Relaxed structures from a DFT study of Na on Ge's site in GeTe (R3m)

They can include metastable forms and reference structures, such as a clean host or a free molecule. Learned potentials proposed many of the starting structures, and made any amorphous part.

A periodic cell (Ge24NaTe25, charge -1), relaxed in r2SCAN+rVV10:
50
Lattice="0 0 -10.8076 10.4285 6.0209 -3.6025 0 -12.0418 -3.6025" pbc="T T T"
Ge 8.296 -4.861 -14.495
Ge 10.392 -1.237 -14.515
Te 4.171 -2.387 -12.968
Te 8.354 -2.405 -12.971
Te 0.039 -9.548 -12.866
Te 2.128 -5.99 -12.938
Te 6.254 -6.011 -12.943
Te 6.26 1.197 -12.94
Te 8.302 4.79 -12.86
Ge 4.174 -7.267 -10.872
Ge 6.239 -3.617 -10.875
Ge 10.418 -3.621 -10.925
Ge 8.337 -0.021 -10.876
Ge 6.289 3.626 -10.917
Ge 10.37 3.593 -10.894
Ge 2.085 -3.601 -10.805
Ge 4.155 -0.046 -10.785
Te 8.357 -4.789 -9.416
Te 2.114 -8.412 -9.343
Te 0.031 -4.787 -9.315
Te 4.208 -4.823 -9.334
Te 2.186 -1.221 -9.264
Te 6.309 -1.188 -9.331
Te 4.172 2.404 -9.311
Te 8.354 2.4 -9.341
Ge 2.062 -6.036 -7.269
Ge 4.128 -2.43 -7.311
Ge 2.093 1.206 -7.275
Ge 6.227 1.219 -7.27
Ge 10.415 1.186 -7.275
Ge 8.337 4.813 -7.327
Ge 6.223 -6.065 -7.184
Ge 8.355 -2.421 -7.197
Te 0.024 -7.24 -5.761
Te 2.099 -3.61 -5.767
Te 0.012 0.005 -5.763
Te 4.174 -7.225 -5.731
Te 6.302 -3.61 -5.711
Te 4.203 0.01 -5.739
Te 8.358 0.031 -5.729
Te 6.305 3.636 -5.738
Ge 4.15 -4.818 -3.675
Ge 2.07 -1.214 -3.72
Ge 6.232 -1.228 -3.668
Ge 4.149 2.393 -3.711
Ge 2.041 -8.428 -3.58
Ge 8.29 2.397 -3.58
Te 0.028 -2.417 -2.213
Te 2.091 1.204 -2.195
Na 0.006 -0.002 -0.212

A periodic cell (Ge49NaTe50, charge -1), relaxed in r2SCAN+rVV10:
100
Lattice="10.4285 -6.0209 -7.205 0 12.0418 -7.205 10.4285 6.0209 7.205" pbc="T T T"
Ge 10.43 3.566 -10.806
Ge 8.333 7.128 -10.816
Ge 12.531 7.124 -10.818
Te 10.425 -1.151 -9.323
Te 8.335 2.464 -9.326
Te 12.517 2.467 -9.329
Te 6.245 6.063 -9.314
Te 10.427 6.066 -9.329
Te 14.608 6.064 -9.313
Te 4.158 9.69 -9.328
Te 8.335 9.67 -9.336
Te 12.52 9.668 -9.336
Te 16.691 9.689 -9.329
Ge 8.376 -2.428 -7.154
Ge 12.489 -2.426 -7.156
Ge 10.433 1.155 -7.195
Ge 8.355 4.767 -7.217
Ge 12.508 4.763 -7.217
Ge 6.272 8.372 -7.197
Ge 10.429 8.372 -7.202
Ge 14.594 8.372 -7.195
Ge 8.354 11.974 -7.211
Ge 12.514 11.973 -7.213
Ge 2.115 8.417 -7.143
Ge 18.751 8.419 -7.14
Ge 4.165 11.944 -7.129
Ge 16.7 11.946 -7.131
Te 10.428 -3.471 -5.667
Te 8.334 0.079 -5.717
Te 12.522 0.076 -5.715
Te 6.258 3.673 -5.729
Te 10.425 3.675 -5.727
Te 14.599 3.674 -5.728
Te 4.182 7.264 -5.718
Te 8.342 7.267 -5.723
Te 12.508 7.268 -5.724
Te 16.675 7.265 -5.719
Te 6.281 10.878 -5.704
Te 10.429 10.863 -5.734
Te 14.575 10.877 -5.703
Te 2.137 10.859 -5.636
Te 18.72 10.864 -5.635
Ge 6.262 -1.269 -3.584
Ge 10.432 -1.28 -3.625
Ge 14.604 -1.268 -3.586
Ge 4.214 2.368 -3.636
Ge 8.348 2.359 -3.561
Ge 12.518 2.361 -3.563
Ge 16.654 2.366 -3.632
Ge 2.083 5.969 -3.581
Ge 6.261 5.992 -3.557
Ge 10.432 5.979 -3.566
Ge 14.608 5.995 -3.559
Ge 18.781 5.97 -3.579
Ge 4.136 9.609 -3.648
Ge 8.339 9.583 -3.556
Ge 12.527 9.585 -3.558
Ge 16.724 9.605 -3.644
Ge 6.269 13.193 -3.587
Ge 10.431 13.172 -3.621
Ge 14.596 13.192 -3.585
Te 2.105 1.261 -2.175
Te 18.748 1.26 -2.173
Te 10.423 15.666 -2.216
Te 6.256 1.266 -2.105
Te 10.427 1.281 -2.099
Te 14.597 1.264 -2.109
Te 4.172 4.876 -2.114
Te 8.341 4.877 -2.099
Te 12.515 4.878 -2.101
Te 16.679 4.874 -2.115
Te 6.257 8.479 -2.088
Te 10.429 8.481 -2.088
Te 14.596 8.48 -2.089
Te 8.344 12.101 -2.111
Te 12.507 12.1 -2.111
Ge 10.434 3.541 -0.002
Ge 14.627 3.545 0.008
Ge 6.241 3.551 0.004
Ge 4.183 7.195 -0.006
Ge 8.333 7.184 0.004
Ge 12.529 7.18 0.008
Ge 16.681 7.193 -0.004
Ge 6.262 10.763 -0.005
Ge 10.432 10.79 0.018
Ge 14.605 10.764 -0.004
Te 4.158 2.467 1.502
Te 8.326 2.454 1.472
Te 12.528 2.453 1.474
Te 16.699 2.461 1.506
Te 6.243 6.087 1.487
Te 10.426 6.079 1.478
Te 14.609 6.08 1.492
Te 8.344 9.692 1.498
Te 12.505 9.691 1.498
Te 10.425 13.31 1.5
Ge 8.337 4.762 3.561
Ge 12.522 4.761 3.564
Ge 10.432 8.355 3.574
Na 10.426 6.033 6.984

A periodic cell (Ge49NaTe50, charge -1), relaxed in r2SCAN+rVV10:
100
Lattice="10.4285 -6.0209 -7.205 0 12.0418 -7.205 10.4285 6.0209 7.205" pbc="T T T"
Ge 10.43 3.612 -10.803
Ge 8.349 7.213 -10.803
Ge 12.509 7.214 -10.803
Te 10.43 -1.217 -9.333
Te 8.344 2.41 -9.333
Te 12.516 2.41 -9.334
Te 6.258 6.019 -9.333
Te 10.43 6.019 -9.326
Te 14.601 6.018 -9.333
Te 4.168 9.635 -9.332
Te 8.345 9.632 -9.334
Te 12.514 9.632 -9.333
Te 16.692 9.635 -9.332
Ge 6.249 1.217 -7.2
Ge 10.429 1.214 -7.194
Ge 14.611 1.218 -7.199
Ge 4.178 4.807 -7.197
Ge 8.347 4.818 -7.195
Ge 12.512 4.818 -7.196
Ge 16.681 4.808 -7.198
Ge 6.262 8.421 -7.191
Ge 10.429 8.414 -7.199
Ge 14.595 8.421 -7.192
Ge 8.358 12.034 -7.206
Ge 12.5 12.034 -7.206
Ge 8.381 -2.389 -7.139
Ge 12.478 -2.388 -7.138
Ge 2.117 8.459 -7.135
Ge 18.741 8.459 -7.135
Ge 4.167 12.005 -7.14
Ge 16.69 12.005 -7.139
Te 10.43 -3.535 -5.652
Te 8.341 0.029 -5.717
Te 12.519 0.03 -5.716
Te 6.265 3.62 -5.727
Te 10.43 3.618 -5.729
Te 14.595 3.621 -5.728
Te 4.191 7.215 -5.715
Te 8.347 7.224 -5.728
Te 12.512 7.223 -5.728
Te 16.668 7.215 -5.714
Te 2.151 10.809 -5.654
Te 6.28 10.827 -5.719
Te 10.429 10.822 -5.736
Te 14.578 10.827 -5.719
Te 18.709 10.809 -5.654
Ge 6.259 -1.205 -3.58
Ge 10.429 -1.25 -3.647
Ge 14.599 -1.206 -3.58
Ge 4.196 2.424 -3.616
Ge 8.351 2.41 -3.559
Ge 12.507 2.411 -3.559
Ge 16.662 2.424 -3.616
Ge 2.083 6.019 -3.58
Ge 6.254 6.036 -3.56
Ge 10.428 6.031 -3.568
Ge 14.604 6.035 -3.56
Ge 18.776 6.02 -3.58
Ge 8.333 9.636 -3.561
Ge 12.525 9.636 -3.56
Ge 4.142 9.651 -3.641
Ge 16.718 9.652 -3.64
Ge 6.254 13.246 -3.581
Ge 10.43 13.214 -3.618
Ge 14.606 13.248 -3.582
Te 2.107 1.212 -2.179
Te 18.753 1.212 -2.18
Te 10.43 15.627 -2.18
Te 6.261 1.21 -2.117
Te 10.43 1.218 -2.098
Te 14.598 1.21 -2.117
Te 4.173 4.818 -2.117
Te 8.344 4.825 -2.104
Te 12.515 4.825 -2.104
Te 16.686 4.818 -2.117
Te 6.265 8.43 -2.099
Te 10.429 8.437 -2.105
Te 14.595 8.43 -2.097
Te 8.345 12.042 -2.118
Te 12.517 12.042 -2.118
Ge 6.247 3.604 0.019
Ge 10.429 3.591 -0.006
Ge 14.611 3.605 0.018
Ge 8.337 7.233 0.004
Ge 12.522 7.233 0.003
Ge 10.429 10.858 0.023
Te 4.166 2.407 1.494
Te 8.345 2.401 1.474
Te 12.515 2.403 1.473
Te 16.693 2.408 1.494
Te 6.256 6.024 1.48
Te 10.429 6.018 1.47
Te 14.603 6.024 1.478
Te 8.344 9.643 1.479
Te 12.517 9.642 1.48
Te 10.43 13.263 1.497
Ge 8.346 4.814 3.577
Ge 12.513 4.814 3.577
Ge 10.43 8.419 3.574
Na 10.429 6.023 6.991

A periodic cell (Ge24NaTe25, charge -1), relaxed in HSE06:
50
Lattice="0 0 -10.8076 10.4285 6.0209 -3.6025 0 -12.0418 -3.6025" pbc="T T T"
Ge 8.3 -4.862 -14.486
Ge 10.394 -1.23 -14.5
Ge 2.045 -8.427 -14.387
Te 6.258 -6.015 -12.951
Te 4.168 -2.385 -12.977
Te 8.356 -2.411 -12.979
Te 0.035 -9.522 -12.858
Te 2.123 -5.997 -12.939
Te 6.263 1.203 -12.947
Te 8.279 4.775 -12.851
Ge 4.173 -7.267 -10.861
Ge 6.226 -3.61 -10.875
Ge 10.417 -3.633 -10.911
Ge 8.337 -0.021 -10.87
Ge 6.279 3.622 -10.903
Ge 10.368 3.592 -10.884
Ge 2.088 -3.604 -10.799
Ge 4.16 -0.042 -10.782
Te 8.329 -4.779 -9.444
Te 2.112 -8.413 -9.346
Te 0.028 -4.78 -9.317
Te 4.207 -4.822 -9.34
Te 2.2 -1.234 -9.255
Te 6.305 -1.189 -9.336
Te 4.172 2.408 -9.313
Te 8.352 2.4 -9.345
Ge 2.057 -6.028 -7.26
Ge 4.136 -2.433 -7.297
Ge 2.096 1.209 -7.27
Ge 6.224 1.222 -7.257
Ge 10.42 1.17 -7.272
Ge 8.347 4.816 -7.314
Ge 6.229 -6.063 -7.18
Ge 8.357 -2.42 -7.198
Te 0.022 -7.243 -5.774
Te 2.092 -3.601 -5.774
Te 0.016 0.004 -5.768
Te 6.304 3.639 -5.752
Te 4.174 -7.226 -5.744
Te 6.308 -3.61 -5.712
Te 4.2 0.009 -5.748
Te 8.361 0.022 -5.739
Ge 4.15 -4.817 -3.665
Ge 2.067 -1.209 -3.707
Ge 6.236 -1.227 -3.658
Ge 4.164 2.397 -3.709
Ge 8.293 2.399 -3.582
Te 0.03 -2.442 -2.239
Te 2.114 1.215 -2.217
Na 0.001 -0.002 -0.218

A periodic cell (Ge24NaTe25, net moment 1 μB), relaxed in HSE06:
50
Lattice="0 0 -10.8076 10.4285 6.0209 -3.6025 0 -12.0418 -3.6025" pbc="T T T"
Ge 8.306 -4.856 -14.48
Ge 10.387 -1.233 -14.495
Ge 8.291 2.394 -14.373
Te 4.166 -2.378 -12.978
Te 8.348 -2.4 -12.976
Te 0.014 -9.504 -12.855
Te 2.126 -5.993 -12.947
Te 6.258 -6.012 -12.943
Te 6.261 1.2 -12.938
Te 8.264 4.767 -12.826
Ge 4.181 -7.269 -10.882
Ge 6.243 -3.614 -10.889
Ge 10.421 -3.627 -10.93
Ge 8.339 -0.024 -10.871
Ge 6.285 3.625 -10.89
Ge 10.377 3.595 -10.877
Ge 2.089 -3.62 -10.788
Ge 4.161 -0.052 -10.786
Te 2.126 -8.425 -9.367
Te 4.231 -4.83 -9.362
Te 8.353 -4.78 -9.444
Te 0.03 -4.773 -9.305
Te 2.209 -1.263 -9.252
Te 6.306 -1.189 -9.343
Te 4.157 2.397 -9.301
Te 8.353 2.4 -9.34
Ge 2.052 -6.046 -7.254
Ge 4.128 -2.437 -7.291
Ge 2.082 1.199 -7.278
Ge 6.228 1.229 -7.279
Ge 10.423 1.188 -7.287
Ge 8.345 4.816 -7.328
Ge 6.223 -6.063 -7.167
Ge 8.342 -2.41 -7.186
Te 0.026 -7.249 -5.774
Te 2.099 -3.617 -5.771
Te 0.019 0.007 -5.763
Te 4.198 0.027 -5.765
Te 8.366 0.051 -5.759
Te 6.309 3.64 -5.765
Te 4.172 -7.225 -5.733
Te 6.315 -3.614 -5.701
Ge 4.15 -4.812 -3.667
Ge 2.072 -1.209 -3.726
Ge 6.221 -1.226 -3.652
Ge 4.15 2.391 -3.701
Ge 2.038 -8.419 -3.581
Te 0.039 -2.422 -2.24
Te 2.091 1.203 -2.222
Na 0.002 -0.003 -0.181

A periodic cell (Ge24NaTe25, charge -1), relaxed in DD-RSH-CAM:
50
Lattice="0 0 -10.8076 10.4285 6.0209 -3.6025 0 -12.0418 -3.6025" pbc="T T T"
Ge 8.297 -4.861 -14.496
Ge 10.393 -1.229 -14.516
Te 4.167 -2.384 -12.962
Te 8.358 -2.41 -12.963
Te 2.125 -5.999 -12.926
Te 6.256 -6.016 -12.933
Te 6.263 1.204 -12.933
Te 0.033 -9.537 -12.848
Te 8.295 4.784 -12.842
Ge 4.174 -7.268 -10.876
Ge 6.228 -3.609 -10.889
Ge 10.418 -3.634 -10.921
Ge 8.337 -0.02 -10.884
Ge 6.284 3.624 -10.919
Ge 10.367 3.589 -10.894
Ge 2.084 -3.603 -10.818
Ge 4.157 -0.042 -10.797
Te 8.328 -4.777 -9.427
Te 2.11 -8.411 -9.33
Te 0.028 -4.782 -9.304
Te 4.205 -4.823 -9.328
Te 6.304 -1.188 -9.323
Te 4.175 2.409 -9.303
Te 8.35 2.399 -9.327
Te 2.186 -1.229 -9.246
Ge 2.058 -6.029 -7.273
Ge 4.136 -2.434 -7.313
Ge 2.1 1.211 -7.282
Ge 6.223 1.223 -7.272
Ge 10.421 1.171 -7.286
Ge 8.349 4.817 -7.326
Ge 6.226 -6.061 -7.197
Ge 8.355 -2.423 -7.216
Te 0.021 -7.245 -5.759
Te 2.094 -3.6 -5.759
Te 0.018 0.005 -5.755
Te 4.175 -7.227 -5.73
Te 6.306 -3.608 -5.7
Te 4.201 0.006 -5.731
Te 8.36 0.022 -5.726
Te 6.306 3.64 -5.735
Ge 4.151 -4.817 -3.68
Ge 2.067 -1.208 -3.717
Ge 6.236 -1.227 -3.671
Ge 4.162 2.396 -3.726
Ge 2.043 -8.429 -3.595
Ge 8.294 2.395 -3.598
Te 0.03 -2.444 -2.222
Te 2.115 1.216 -2.2
Na 0.003 -0.001 -0.228

A periodic cell (Ge24NaTe25, net moment 1 μB), relaxed in DD-RSH-CAM:
50
Lattice="0 0 -10.8076 10.4285 6.0209 -3.6025 0 -12.0418 -3.6025" pbc="T T T"
Ge 8.303 -4.854 -14.491
Ge 10.387 -1.232 -14.511
Te 4.165 -2.377 -12.965
Te 8.35 -2.398 -12.96
Te 2.128 -5.995 -12.933
Te 6.256 -6.013 -12.926
Te 6.261 1.201 -12.925
Te 0.013 -9.52 -12.843
Te 8.278 4.776 -12.815
Ge 4.181 -7.269 -10.895
Ge 6.244 -3.612 -10.902
Ge 10.421 -3.629 -10.94
Ge 8.339 -0.023 -10.886
Ge 6.287 3.627 -10.906
Ge 10.378 3.592 -10.888
Ge 2.084 -3.619 -10.807
Ge 4.158 -0.052 -10.803
Te 8.351 -4.778 -9.43
Te 2.124 -8.422 -9.349
Te 0.03 -4.776 -9.293
Te 4.23 -4.829 -9.348
Te 6.306 -1.187 -9.329
Te 4.158 2.398 -9.288
Te 8.351 2.399 -9.323
Te 2.194 -1.256 -9.24
Ge 2.053 -6.045 -7.268
Ge 4.13 -2.437 -7.307
Ge 2.086 1.202 -7.287
Ge 6.228 1.229 -7.292
Ge 10.425 1.188 -7.3
Ge 8.346 4.816 -7.339
Ge 6.221 -6.061 -7.185
Ge 8.34 -2.415 -7.204
Te 0.026 -7.251 -5.761
Te 2.101 -3.617 -5.756
Te 0.02 0.007 -5.75
Te 4.173 -7.226 -5.72
Te 6.312 -3.613 -5.689
Te 4.199 0.023 -5.748
Te 8.365 0.049 -5.746
Te 6.311 3.641 -5.75
Ge 4.151 -4.812 -3.682
Ge 2.071 -1.207 -3.736
Ge 6.221 -1.225 -3.665
Ge 4.15 2.392 -3.72
Ge 2.036 -8.422 -3.599
Ge 8.293 2.391 -3.584
Te 0.04 -2.424 -2.225
Te 2.094 1.205 -2.208
Na 0.002 -0.003 -0.19
